Relaxed structures: Na

In pure Na, every Na atom was replaced by Li, Mg or Cd. Each began in the structure of Na, and the atoms and the lattice relaxed within its symmetry.

Na (P63/mmc), relaxed in PBE (SIESTA):
{"group": "P6_3/mmc", "cell": {"a": 3.715, "c": 6.162}, "sites": [["Na", "2c", "1/3", "2/3", 0.25]]}

Li (P63/mmc), relaxed in PBE (SIESTA):
{"group": "P6_3/mmc", "cell": {"a": 3.013, "c": 5.031}, "sites": [["Li", "2c", "1/3", "2/3", 0.25]]}

Cd (P63/mmc), relaxed in PBE (SIESTA):
{"group": "P6_3/mmc", "cell": {"a": 3.026, "c": 5.434}, "sites": [["Cd", "2c", "1/3", "2/3", 0.25]]}
